Relaxed structures: CuCNS

In CuCNS, one S atom in 8 was replaced by Ge or Sn. All runs used one cell of 32 atoms, in which the atoms and the lattice relaxed.

Ge substituting for S in CuCNS (P63mc), 1 in 8, spin-polarized, relaxed in r2SCAN:
{"group": "P3m1", "cell": {"a": 7.579, "c": 11.003}, "sites": [["C", "1a", 0, 0, 0.2642], ["C", "1c", "2/3", "1/3", 0.781], ["C", "3d", 0.1763, 0.3526, 0.7806], ["C", "3d", 0.5007, 0.0015, 0.2804], ["Cu", "1a", 0, 0, 0.9887], ["Cu", "1c", "2/3", "1/3", 0.5033], ["Cu", "3d", 0.0008, 0.5004, 0.0032], ["Cu", "3d", 0.1731, 0.3462, 0.5027], ["Ge", "1a", 0, 0, 0.4407], ["N", "1a", 0, 0, 0.1585], ["N", "1c", "2/3", "1/3", 0.6751], ["N", "3d", 0.1814, 0.3628, 0.6749], ["N", "3d", 0.5008, 0.0017, 0.1746], ["S", "1c", "2/3", "1/3", 0.9322], ["S", "3d", 0.168, 0.3359, 0.9311], ["S", "3d", 0.5011, 0.0021, 0.4317]]}

Ge substituting for S in CuCNS (P63mc), 1 in 8, spin-polarized, relaxed in PBEsol:
{"group": "P3m1", "cell": {"a": 7.514, "c": 10.953}, "sites": [["C", "1a", 0, 0, 0.2655], ["C", "1c", "2/3", "1/3", 0.7806], ["C", "3d", 0.1762, 0.3524, 0.7808], ["C", "3d", 0.5009, 0.0018, 0.2798], ["Cu", "1a", 0, 0, 0.9898], ["Cu", "1c", "2/3", "1/3", 0.5028], ["Cu", "3d", 0.0005, 0.5003, 0.0025], ["Cu", "3d", 0.1754, 0.3507, 0.5033], ["Ge", "1a", 0, 0, 0.4427], ["N", "1a", 0, 0, 0.1586], ["N", "1c", "2/3", "1/3", 0.6735], ["N", "3d", 0.1812, 0.3624, 0.674], ["N", "3d", 0.5009, 0.0017, 0.1729], ["S", "1c", "2/3", "1/3", 0.9329], ["S", "3d", 0.1679, 0.3357, 0.9324], ["S", "3d", 0.5014, 0.0028, 0.4323]]}

Sn substituting for S in CuCNS (P63mc), 1 in 8, spin-polarized, relaxed in r2SCAN:
{"group": "P3m1", "cell": {"a": 7.654, "c": 11.039}, "sites": [["C", "1a", 0, 0, 0.2566], ["C", "1c", "2/3", "1/3", 0.7807], ["C", "3d", 0.1817, 0.3634, 0.7819], ["C", "3d", 0.5011, 0.0022, 0.2792], ["Cu", "1a", 0, 0, 0.9818], ["Cu", "1c", "2/3", "1/3", 0.5038], ["Cu", "3d", 0.0007, 0.5004, 0.0027], ["Cu", "3d", 0.1882, 0.3765, 0.5059], ["N", "1a", 0, 0, 0.1515], ["N", "1c", "2/3", "1/3", 0.6751], ["N", "3d", 0.1904, 0.3807, 0.6769], ["N", "3d", 0.5013, 0.0026, 0.1737], ["S", "1c", "2/3", "1/3", 0.9316], ["S", "3d", 0.1684, 0.3369, 0.9314], ["S", "3d", 0.5028, 0.0056, 0.4302], ["Sn", "1a", 0, 0, 0.4541]]}

Sn substituting for S in CuCNS (P63mc), 1 in 8, spin-polarized, relaxed in PBEsol:
{"group": "P3m1", "cell": {"a": 7.581, "c": 10.992}, "sites": [["C", "1a", 0, 0, 0.2584], ["C", "1c", "2/3", "1/3", 0.7803], ["C", "3d", 0.1815, 0.3631, 0.7822], ["C", "3d", 0.5013, 0.0026, 0.2785], ["Cu", "1a", 0, 0, 0.9833], ["Cu", "1c", "2/3", "1/3", 0.5034], ["Cu", "3d", 0.0002, 0.5001, 0.002], ["Cu", "3d", 0.1909, 0.3818, 0.5065], ["N", "1a", 0, 0, 0.1522], ["N", "1c", "2/3", "1/3", 0.6736], ["N", "3d", 0.1898, 0.3796, 0.676], ["N", "3d", 0.5015, 0.003, 0.172], ["S", "1c", "2/3", "1/3", 0.9322], ["S", "3d", 0.1683, 0.3367, 0.9327], ["S", "3d", 0.5034, 0.0067, 0.4306], ["Sn", "1a", 0, 0, 0.4561]]}

Sn substituting for S in CuCNS (P63mc), 1 in 8, spin-polarized, relaxed in r2SCAN+D3(BJ)-ATM:
{"group": "P3m1", "cell": {"a": 7.594, "c": 11.031}, "sites": [["C", "1a", 0, 0, 0.2575], ["C", "1c", "2/3", "1/3", 0.7805], ["C", "3d", 0.1814, 0.3628, 0.7819], ["C", "3d", 0.5011, 0.0022, 0.2788], ["Cu", "1a", 0, 0, 0.9827], ["Cu", "1c", "2/3", "1/3", 0.5039], ["Cu", "3d", 0.0005, 0.5002, 0.0026], ["Cu", "3d", 0.1889, 0.3777, 0.5063], ["N", "1a", 0, 0, 0.1523], ["N", "1c", "2/3", "1/3", 0.6748], ["N", "3d", 0.1901, 0.3801, 0.6769], ["N", "3d", 0.5013, 0.0025, 0.1733], ["S", "1c", "2/3", "1/3", 0.9313], ["S", "3d", 0.1683, 0.3366, 0.9314], ["S", "3d", 0.503, 0.006, 0.4298], ["Sn", "1a", 0, 0, 0.4548]]}
